Orthorhombic AlPt2In from first principles

This crystal was derived from MgPt2In (Cmcm) by replacing Mg by Al.

We optimised the atoms and lattice with plane-wave r2SCAN in our DFT code, keeping the symmetry. For comparison we relaxed it with the hybrid HSE06 (our DFT code) and PBEsol (our DFT code).

Computing times, on virtual CPUs of a shared AMD EPYC server
Method | k-points | One run
r2SCAN (our DFT code) | 7×7×8 | 78 s on 1 CPU
PBEsol (our DFT code) | 7×7×8 | 58 s on 1 CPU
mBEEF (VASP) | 7×7×8 | not given
r2SCAN+D3(BJ)+SOC (our DFT code) | 7×7×8 | 83 s on 2 CPUs
HSE06 (our DFT code) | 6×6×7 | 74 s on 6 CPUs
HISS (our DFT code) | 6×6×7 | 66 s on 6 CPUs
One run is the wall time to compute the 8-atom cell from scratch, at fixed geometry with those k-points, plus any analysis of its bands, orbitals and charges, which differs between methods.

The cell's proportions changed by 44% as it relaxed. The resistivity is only the part that phonons cause in a perfect, ordered crystal, by the Boltzmann equation with harmonic phonons and no thermal expansion. In tests, half of 74 compounds measured 1.1 to 2 times r2SCAN's value, or 1.2 to 2.1 times PBEsol's, in part from their defects. A quarter measured more, carbides often several times as much, and a few about a third less than was computed. Spin-orbit coupling is left out, and can matter with Pt: in tests with Ta, W, Re, Ir and Pt, leaving it out put the resistivity 4 to 36% low. The mean over directions is the inverse of the mean conductivity, and is near a polycrystal's value. HSE06 tends to make a metal's bands too wide and its moments too large, so a GGA is often nearer to measurement.

data_AlPt2In
_symmetry_space_group_name_H-M 'Cmcm'
_symmetry_Int_Tables_number 63
_cell_length_a 5.555
_cell_length_b 12.345
_cell_length_c 4.093
_cell_angle_alpha 90
_cell_angle_beta 90
_cell_angle_gamma 90
loop_
_atom_site_label
_atom_site_fract_x
_atom_site_fract_y
_atom_site_fract_z
Al1 0 0.0777 0.25
In1 0 0.7086 0.25
Pt1 0.2394 0.4052 0.25

Formation energy (eV/atom): r2SCAN gives −0.762, HSE06 gives −0.837, PBEsol gives −0.669
Volume per atom (Å³): r2SCAN gives 17.54, HSE06 gives 17.33, PBEsol gives 17.20
Resistivity from phonons at 300 K (mean over directions), in μΩ cm: r2SCAN gives 9.75, PBEsol gives 8.96
Bulk modulus (GPa): PBEsol gives 139

It has no band gap in r2SCAN. It has none in HSE06 or HISS either.

At 0 K, r2SCAN finds no imaginary vibration in a supercell of 96 atoms.